Computed properties of Zr2Ge2PCl (P4mm)

The starting structure is that of ZrGeS (P4/nmm), with S replaced by equal parts of P and Cl in one ordered arrangement.

The geometry is from PBE (GPAW, 600 eV cutoff) under symmetry constraints. Values from the machine-learned potential PET-MAD-S 1.6 follow a separate relaxation.

Computing times, on virtual CPUs of a shared server
Method | k-points | One run
PBE (GPAW) | 9×9×4 | 2.4 min on 2 CPUs
r2SCAN (GPAW) | 9×9×4 | 4.3 min on 2 CPUs
PET-MAD-S 1.6 | n/a | under 1 s on 1 CPU
One run is the wall time to compute the 6-atom cell from scratch, at fixed geometry with those k-points, plus any analysis of its bands, orbitals and charges, which differs between methods.

The density of states is a broadened average over interpolated bands, and can be 20% or more from the value at the Fermi level itself. The orbitals' densities at the program's own Fermi level add up to more than the PBE density of states. Two such values in three are over 10% too low, and some by half. The formation energy's elemental references include orthorhombic P.

Property | PBE | PET-MAD-S 1.6
Formation energy (eV/atom) | −0.871 | −0.991
Volume per atom (Å³) | 18.38 | 18.36
Bulk modulus (GPa) | n/a | 111
Density of states at E_F (states/eV per atom) | 0.19 | n/a

It has no band gap in PBE, and the states at the Fermi level are mainly Zr d. With 12×12×6 k-points in place of 9×9×4, PBE gives a density of states at E_F of 0.24 states/eV per atom.

At 0 K, PET-MAD-S 1.6 finds no imaginary vibration in a supercell of 24 atoms.

Tetragonal, P4mm (No. 99), with a = 3.691 Å, c = 8.095 Å
P 1a (0, 0, 0.620)
Cl 1b (1/2, 1/2, 0.376)
Ge 2c (0, 1/2, 0.002)
Zr 1a (0, 0, 0.272), 1b (1/2, 1/2, 0.727)